Relaxed structures: GeSi6C

In GeSi6C, every Si atom was replaced by Sn or Pb. Each began in the structure of GeSi6C, and the atoms and the lattice relaxed within its symmetry.

GeSi6C (P3m1), relaxed in r2SCAN (our DFT code):
{"group": "P3m1", "cell": {"a": 3.671, "c": 12.268}, "sites": [["C", "1b", "1/3", "2/3", 0.2152], ["Ge", "1c", "2/3", "1/3", 0.7904], ["Si", "1b", "1/3", "2/3", 0.0579], ["Si", "1b", "1/3", "2/3", 0.5236], ["Si", "1b", "1/3", "2/3", 0.7151], ["Si", "1c", "2/3", "1/3", 0.2604], ["Si", "1c", "2/3", "1/3", 0.4528], ["Si", "1c", "2/3", "1/3", 0.9846]]}

GeSi6C (P3m1), relaxed in PBEsol (our DFT code):
{"group": "P3m1", "cell": {"a": 3.654, "c": 12.26}, "sites": [["C", "1b", "1/3", "2/3", 0.2164], ["Ge", "1c", "2/3", "1/3", 0.7915], ["Si", "1b", "1/3", "2/3", 0.0596], ["Si", "1b", "1/3", "2/3", 0.5231], ["Si", "1b", "1/3", "2/3", 0.7141], ["Si", "1c", "2/3", "1/3", 0.2589], ["Si", "1c", "2/3", "1/3", 0.4512], ["Si", "1c", "2/3", "1/3", 0.9853]]}

GeSi6C (P3m1), relaxed in optB86b-vdW (VASP):
{"group": "P3m1", "cell": {"a": 3.683, "c": 12.331}, "sites": [["C", "1b", "1/3", "2/3", 0.2159], ["Ge", "1c", "2/3", "1/3", 0.7914], ["Si", "1b", "1/3", "2/3", 0.0591], ["Si", "1b", "1/3", "2/3", 0.5225], ["Si", "1b", "1/3", "2/3", 0.7132], ["Si", "1c", "2/3", "1/3", 0.2599], ["Si", "1c", "2/3", "1/3", 0.4518], ["Si", "1c", "2/3", "1/3", 0.9862]]}

GeSi6C (P3m1), relaxed in BEEF-vdW (VASP):
{"group": "P3m1", "cell": {"a": 3.694, "c": 12.324}, "sites": [["C", "1b", "1/3", "2/3", 0.2154], ["Ge", "1c", "2/3", "1/3", 0.7905], ["Si", "1b", "1/3", "2/3", 0.0582], ["Si", "1b", "1/3", "2/3", 0.5228], ["Si", "1b", "1/3", "2/3", 0.714], ["Si", "1c", "2/3", "1/3", 0.2604], ["Si", "1c", "2/3", "1/3", 0.4527], ["Si", "1c", "2/3", "1/3", 0.986]]}

GeSi6C (P3m1), relaxed in HSE06 (our DFT code):
{"group": "P3m1", "cell": {"a": 3.665, "c": 12.259}, "sites": [["C", "1b", "1/3", "2/3", 0.2153], ["Ge", "1c", "2/3", "1/3", 0.7903], ["Si", "1b", "1/3", "2/3", 0.058], ["Si", "1b", "1/3", "2/3", 0.5235], ["Si", "1b", "1/3", "2/3", 0.715], ["Si", "1c", "2/3", "1/3", 0.2603], ["Si", "1c", "2/3", "1/3", 0.4527], ["Si", "1c", "2/3", "1/3", 0.9849]]}

GeSi6C (P3m1), relaxed in HSE12s (our DFT code):
{"group": "P3m1", "cell": {"a": 3.66, "c": 12.245}, "sites": [["C", "1b", "1/3", "2/3", 0.2153], ["Ge", "1c", "2/3", "1/3", 0.7903], ["Si", "1b", "1/3", "2/3", 0.0581], ["Si", "1b", "1/3", "2/3", 0.5234], ["Si", "1b", "1/3", "2/3", 0.715], ["Si", "1c", "2/3", "1/3", 0.2603], ["Si", "1c", "2/3", "1/3", 0.4527], ["Si", "1c", "2/3", "1/3", 0.9849]]}

GeSi6C (P3m1), relaxed in LDA (CP2K):
{"group": "P3m1", "cell": {"a": 3.621, "c": 12.153}, "sites": [["C", "1b", "1/3", "2/3", 0.2156], ["Ge", "1c", "2/3", "1/3", 0.791], ["Si", "1b", "1/3", "2/3", 0.0588], ["Si", "1b", "1/3", "2/3", 0.5237], ["Si", "1b", "1/3", "2/3", 0.7148], ["Si", "1c", "2/3", "1/3", 0.2595], ["Si", "1c", "2/3", "1/3", 0.4518], ["Si", "1c", "2/3", "1/3", 0.9847]]}

GeSn6C (P3m1), relaxed in PBEsol (our DFT code):
{"group": "P3m1", "cell": {"a": 4.24, "c": 14.462}, "sites": [["C", "1b", "1/3", "2/3", 0.2152], ["Ge", "1c", "2/3", "1/3", 0.7927], ["Sn", "1b", "1/3", "2/3", 0.0636], ["Sn", "1b", "1/3", "2/3", 0.5329], ["Sn", "1b", "1/3", "2/3", 0.7277], ["Sn", "1c", "2/3", "1/3", 0.2477], ["Sn", "1c", "2/3", "1/3", 0.4459], ["Sn", "1c", "2/3", "1/3", 0.9743]]}

GeSn6C (P3m1), relaxed in optB86b-vdW (VASP):
{"group": "P3m1", "cell": {"a": 4.281, "c": 14.608}, "sites": [["C", "1b", "1/3", "2/3", 0.2156], ["Ge", "1c", "2/3", "1/3", 0.7927], ["Sn", "1b", "1/3", "2/3", 0.0637], ["Sn", "1b", "1/3", "2/3", 0.5325], ["Sn", "1b", "1/3", "2/3", 0.7271], ["Sn", "1c", "2/3", "1/3", 0.2479], ["Sn", "1c", "2/3", "1/3", 0.4458], ["Sn", "1c", "2/3", "1/3", 0.9747]]}

GeSn6C (P3m1), relaxed in BEEF-vdW (VASP):
{"group": "P3m1", "cell": {"a": 4.362, "c": 14.79}, "sites": [["C", "1b", "1/3", "2/3", 0.2137], ["Ge", "1c", "2/3", "1/3", 0.7927], ["Sn", "1b", "1/3", "2/3", 0.0629], ["Sn", "1b", "1/3", "2/3", 0.5324], ["Sn", "1b", "1/3", "2/3", 0.7284], ["Sn", "1c", "2/3", "1/3", 0.2478], ["Sn", "1c", "2/3", "1/3", 0.4472], ["Sn", "1c", "2/3", "1/3", 0.9749]]}

GeSn6C (P3m1), relaxed in HSE06 (our DFT code):
{"group": "P3m1", "cell": {"a": 4.272, "c": 14.395}, "sites": [["C", "1b", "1/3", "2/3", 0.2138], ["Ge", "1c", "2/3", "1/3", 0.7917], ["Sn", "1b", "1/3", "2/3", 0.0612], ["Sn", "1b", "1/3", "2/3", 0.5314], ["Sn", "1b", "1/3", "2/3", 0.7275], ["Sn", "1c", "2/3", "1/3", 0.2506], ["Sn", "1c", "2/3", "1/3", 0.4492], ["Sn", "1c", "2/3", "1/3", 0.9746]]}

GeSn6C (P3m1), relaxed in HSE12s (our DFT code):
{"group": "P3m1", "cell": {"a": 4.267, "c": 14.378}, "sites": [["C", "1b", "1/3", "2/3", 0.2137], ["Ge", "1c", "2/3", "1/3", 0.7918], ["Sn", "1b", "1/3", "2/3", 0.0613], ["Sn", "1b", "1/3", "2/3", 0.5314], ["Sn", "1b", "1/3", "2/3", 0.7276], ["Sn", "1c", "2/3", "1/3", 0.2505], ["Sn", "1c", "2/3", "1/3", 0.449], ["Sn", "1c", "2/3", "1/3", 0.9747]]}

GeSn6C (P3m1), relaxed in LDA (CP2K):
{"group": "P3m1", "cell": {"a": 4.187, "c": 14.122}, "sites": [["C", "1b", "1/3", "2/3", 0.2133], ["Ge", "1c", "2/3", "1/3", 0.7917], ["Sn", "1b", "1/3", "2/3", 0.0598], ["Sn", "1b", "1/3", "2/3", 0.5313], ["Sn", "1b", "1/3", "2/3", 0.7272], ["Sn", "1c", "2/3", "1/3", 0.2519], ["Sn", "1c", "2/3", "1/3", 0.4495], ["Sn", "1c", "2/3", "1/3", 0.9753]]}
